Crystal record: Nb4CrC2N3 (P-6m2)

This crystal was built from Nb4VC2N3 (P-6m2; itself made from NbN by substitution) by replacing V by Cr.

Structure relaxed by PBEsol in the program VASP. Relaxed separately: the machine-learned potential PET-OMat-S.

Computing times, on virtual CPUs of a shared server
Method | k-points | One run
PBEsol (VASP) | 13×13×2 | 3.1 min on 1 CPU
PET-OMat-S | n/a | under 1 s on 1 CPU
One run is the wall time to compute the 10-atom cell from scratch, at fixed geometry with those k-points, plus any analysis of its bands, orbitals and charges, which differs between methods.

The density of states is a broadened average over interpolated bands, and can be 20% or more from the value at the Fermi level itself. The properties listed below are for a state with no moment on Cr. The formation energy's elemental references include diamond-cubic C.

Property | Method and value
Formation energy (eV/atom) | PBEsol gives −0.865, PET-OMat-S gives −0.711
Volume per atom (Å³) | PBEsol gives 10.28, PET-OMat-S gives 10.68
Bulk modulus (GPa) | PET-OMat-S gives 308
Density of states at E_F (states/eV per atom) | PBEsol gives 0.38

It has no band gap in PBEsol, and the states at the Fermi level are mainly Nb d and Cr d.

At 0 K, PET-OMat-S finds no imaginary vibration in a supercell of 40 atoms.

The crystal is hexagonal (P-6m2). Its primitive cell in JSON:
{"lattice_angstrom": [[1.4576, 2.5246, 0.0], [1.4576, -2.5246, 0.0], [0.0, 0.0, -13.9656]], "species": ["C", "C", "N", "N", "N", "Cr", "Nb", "Nb", "Nb", "Nb"], "fractional": [[0.3333, 0.6667, 0.4129], [0.3333, 0.6667, 0.5871], [0.3333, 0.6667, 0.0], [0.3333, 0.6667, 0.2028], [0.3333, 0.6667, 0.7972], [0.6667, 0.3333, 0.5], [0.6667, 0.3333, 0.1024], [0.6667, 0.3333, 0.3081], [0.6667, 0.3333, 0.6919], [0.6667, 0.3333, 0.8976]]}